Relaxed structures: CdHgZn2Se2S2

In CdHgZn2Se2S2, one Hg atom in 4 was replaced by Li, In or Bi. All runs used one cell of 32 atoms, in which the atoms and the lattice relaxed.

Li substituting for Hg in CdHgZn2Se2S2 (Pm), 1 in 4, relaxed in PBEsol:
32
Lattice="4.7761 0 6.5811 -2.3041 7.9657 6.5218 -2.3041 -7.9657 6.5218" pbc="T T T"
S 0.221 0 2.361
Cd -1.076 -1.937 3.161
Cd -1.076 1.937 3.161
Zn 2.3 0 3.353
Se -1.01 -2.036 5.747
S 2.299 0 5.687
Se -1.01 2.036 5.747
Zn 1.304 -1.947 6.497
Zn 1.304 1.947 6.497
Li 4.461 0 6.654
Se 1.203 -5.981 8.993
S -2.127 -3.965 9.032
Se 1.2 -1.994 8.969
S -2.121 0 9.023
Se 1.2 1.994 8.969
S -2.127 3.965 9.032
Se 1.203 5.981 8.993
Zn 0.05 -3.99 9.849
Cd -3.421 -1.989 9.815
Zn 0.057 0 9.84
Cd -3.421 1.989 9.815
Zn 0.05 3.99 9.849
S -0.02 -3.988 12.225
S -0.016 0 12.216
S -0.02 3.988 12.225
Se -3.338 -1.749 12.373
Se -3.338 1.749 12.373
Zn -1.03 -2.005 13.047
Zn -1.03 2.005 13.047
Hg 2.37 -4.123 13.071
Hg 2.329 0 13.098
Hg 2.37 4.123 13.071

In substituting for Hg in CdHgZn2Se2S2 (Pm), 1 in 4, relaxed in PBEsol:
32
Lattice="4.7745 0 6.67 -2.3147 8.0906 6.6185 -2.3147 -8.0906 6.6185" pbc="T T T"
S 0.183 0 2.581
Cd -1.138 -2.042 3.268
Cd -1.138 2.042 3.268
Zn 2.388 0 3.361
Se -1 -2.035 5.842
S 2.28 0 5.752
Se -1 2.035 5.842
Zn 1.298 -2.034 6.616
Zn 1.298 2.034 6.616
In 4.666 0 6.746
Se 1.175 -6.061 9.089
Se 1.166 -2.022 9.095
Se 1.166 2.022 9.095
Se 1.175 6.061 9.089
S -2.15 -4.042 9.173
S -2.145 0 9.158
S -2.15 4.042 9.173
Cd -3.435 -2.013 9.869
Cd -3.435 2.013 9.869
Zn 0.032 -4.042 9.985
Zn 0.03 0 9.987
Zn 0.032 4.042 9.985
S -0.057 -4.045 12.375
S -0.04 0 12.38
S -0.057 4.045 12.375
Se -3.323 -2.02 12.471
Se -3.323 2.02 12.471
Zn -0.992 -2.014 13.231
Zn -0.992 2.014 13.231
Hg 2.28 -4.023 13.324
Hg 2.325 0 13.291
Hg 2.28 4.023 13.324

Bi substituting for Hg in CdHgZn2Se2S2 (Pm), 1 in 4, relaxed in PBEsol:
32
Lattice="4.8941 0 6.7032 -2.3064 7.9993 6.6032 -2.3064 -7.9993 6.6032" pbc="T T T"
S 0.226 0 2.684
S 1.985 0 5.638
Se -1.107 -2.187 5.885
Se -1.107 2.187 5.885
Zn 1.209 -2.035 6.568
Zn 1.209 2.035 6.568
Bi 4.585 0 6.808
Se 1.276 -1.994 9.067
S -2.046 0 9.125
Se 1.276 1.994 9.067
S -2.074 -4.029 9.182
S -2.074 4.029 9.182
Cd -3.365 -1.989 9.829
Cd -3.365 1.989 9.829
Zn 0.121 -3.992 9.968
Cd 3.727 -2.03 10.021
Zn 0.113 0 9.989
Cd 3.727 2.03 10.021
Zn 0.121 3.992 9.968
S 0.022 -4.02 12.358
Se -3.128 -1.939 12.436
S 0.172 0 12.375
Se -3.128 1.939 12.436
S 0.022 4.02 12.358
Zn -0.81 -1.968 13.229
Zn -0.81 1.968 13.229
Hg 2.591 0 13.265
Hg 2.305 -4.273 13.402
Hg 2.305 4.273 13.402
Se -0.974 -2.005 15.714
Se -0.974 2.005 15.714
Zn -2.143 0 16.557
